Relaxed structures: PtPS

Films of PtPS with (001) faces were cut to different thicknesses. Each has the bulk's composition, and bare surfaces. The in-plane lattice was held at the bulk's, and all atoms relaxed.

PtPS (P213), relaxed in r2SCAN+D3(BJ):
{"group": "P2_13", "cell": {"a": 5.813}, "sites": [["P", "4a", 0.1081, 0.8919, 0.3919], ["Pt", "4a", 0.0136, 0.0136, 0.0136], ["S", "4a", 0.1033, 0.6033, 0.8967]]}

The (001) surface of PtPS (P213), 5.8 Å film, relaxed in r2SCAN:
12
Lattice="5.8429 0 0 0 5.8429 0 0 0 17.1706" pbc="T T F"
S 1.789 0.65 6.615
S 4.711 2.272 6.615
Pt 2.479 2.927 7.276
Pt 5.401 5.837 7.276
P 0.261 3.609 7.533
P 3.183 5.155 7.533
P 5.582 0.688 9.638
P 2.66 2.234 9.638
Pt 3.364 0.006 9.895
Pt 0.442 2.915 9.895
S 4.054 3.571 10.556
S 1.132 5.193 10.556

The (001) surface of PtPS (P213), 5.8 Å film, relaxed in PBEsol:
12
Lattice="5.7915 0 0 0 5.7915 0 0 0 17.1706" pbc="T T F"
S 1.767 0.654 6.613
S 4.662 2.242 6.613
Pt 5.361 0.011 7.28
Pt 2.466 2.885 7.28
P 0.262 3.583 7.551
P 3.158 5.104 7.551
P 5.53 0.687 9.619
P 2.634 2.209 9.619
Pt 0.43 2.907 9.89
Pt 3.326 5.78 9.89
S 4.025 3.55 10.557
S 1.129 5.138 10.558

The (001) surface of PtPS (P213), 5.8 Å film, relaxed in r2SCAN+D3(BJ):
12
Lattice="5.8127 0 0 0 5.8127 0 0 0 17.1706" pbc="T T F"
S 1.783 0.647 6.607
S 4.689 2.259 6.607
Pt 2.471 2.909 7.272
Pt 5.377 5.81 7.272
P 0.261 3.59 7.538
P 3.167 5.129 7.538
P 5.552 0.684 9.633
P 2.645 2.222 9.633
Pt 3.342 0.003 9.898
Pt 0.436 2.903 9.898
S 4.03 3.553 10.563
S 1.123 5.166 10.563

The (001) surface of PtPS (P213), 8.7 Å film, relaxed in r2SCAN:
18
Lattice="5.8429 0 0 0 5.8429 0 0 0 20.0661" pbc="T T F"
S 5.139 2.097 6.512
P 3.582 4.959 6.451
Pt 2.899 2.833 7.146
Pt 5.71 5.621 7.258
S 2.309 0.473 7.605
P 0.621 3.407 7.604
P 5.245 0.623 9.428
S 3.586 3.537 9.486
Pt 0.093 2.857 9.946
Pt 3.015 0.064 10.12
P 2.324 2.298 10.638
S 0.664 5.228 10.58
S 5.23 2.449 12.462
P 3.543 5.357 12.463
Pt 2.789 3.144 12.808
Pt 5.82 0.088 12.92
S 2.218 0.825 13.554
P 0.66 3.805 13.615

The (001) surface of PtPS (P213), 8.7 Å film, relaxed in r2SCAN+D3(BJ):
18
Lattice="5.8127 0 0 0 5.8127 0 0 0 20.0661" pbc="T T F"
S 5.116 2.086 6.513
P 3.561 4.937 6.452
Pt 2.884 2.814 7.153
Pt 5.686 5.597 7.262
S 2.295 0.471 7.615
P 0.62 3.39 7.612
P 5.216 0.621 9.427
S 3.567 3.522 9.486
Pt 0.089 2.846 9.949
Pt 2.995 0.061 10.117
P 2.309 2.285 10.639
S 0.661 5.197 10.581
S 5.201 2.436 12.451
P 3.526 5.329 12.454
Pt 2.779 3.122 12.805
Pt 5.79 0.092 12.913
S 2.21 0.82 13.553
P 0.655 3.782 13.614

The (001) surface of PtPS (P213), 11.6 Å film, relaxed in r2SCAN:
24
Lattice="5.8429 0 0 0 5.8429 0 0 0 22.9617" pbc="T T F"
P 3.555 5.014 6.439
S 5.106 2.185 6.472
Pt 2.846 2.883 7.077
Pt 5.685 5.667 7.22
S 2.267 0.536 7.508
P 0.582 3.474 7.568
P 5.194 0.733 9.379
S 3.579 3.69 9.472
Pt 0.064 2.954 9.961
Pt 3.013 0.172 10.149
P 2.306 2.4 10.606
S 0.618 5.35 10.641
S 5.225 2.429 12.321
P 3.537 5.322 12.355
Pt 2.83 3.094 12.813
Pt 5.779 0.032 13
S 2.264 0.768 13.489
P 0.649 3.654 13.583
P 5.261 0.553 15.394
S 3.576 3.458 15.453
Pt 0.158 2.745 15.742
Pt 2.997 5.804 15.884
P 2.288 2.093 16.523
S 0.737 5.106 16.49

The (001) surface of PtPS (P213), 11.6 Å film, relaxed in PBEsol:
24
Lattice="5.7915 0 0 0 5.7915 0 0 0 22.9617" pbc="T T F"
S 5.062 2.157 6.515
P 3.536 4.968 6.472
Pt 2.84 2.842 7.154
Pt 5.653 5.639 7.257
S 2.243 0.534 7.565
P 0.586 3.452 7.624
P 5.132 0.737 9.389
S 3.545 3.658 9.464
Pt 0.042 2.944 9.996
Pt 2.963 0.156 10.15
P 2.27 2.367 10.627
S 0.62 5.293 10.658
S 5.172 2.397 12.304
P 3.522 5.263 12.334
Pt 2.828 3.051 12.812
Pt 5.749 0.048 12.966
S 2.246 0.763 13.497
P 0.66 3.633 13.572
P 5.205 0.556 15.338
S 3.548 3.43 15.397
Pt 0.138 2.744 15.704
Pt 2.952 5.738 15.808
S 0.729 5.053 16.446
P 2.255 2.072 16.49

The (001) surface of PtPS (P213), 11.6 Å film, relaxed in r2SCAN+D3(BJ):
24
Lattice="5.8127 0 0 0 5.8127 0 0 0 22.9617" pbc="T T F"
P 3.535 4.992 6.447
S 5.085 2.172 6.482
Pt 2.834 2.863 7.097
Pt 5.661 5.643 7.233
S 2.255 0.533 7.533
P 0.582 3.457 7.585
P 5.165 0.731 9.385
S 3.56 3.67 9.476
Pt 0.06 2.941 9.972
Pt 2.992 0.168 10.151
P 2.292 2.386 10.612
S 0.616 5.32 10.645
S 5.197 2.414 12.317
P 3.521 5.293 12.35
Pt 2.821 3.074 12.811
Pt 5.753 0.035 12.99
S 2.253 0.764 13.486
P 0.648 3.637 13.577
P 5.231 0.551 15.377
S 3.557 3.439 15.428
Pt 0.151 2.737 15.728
Pt 2.979 5.769 15.865
P 2.278 2.086 16.515
S 0.727 5.078 16.479
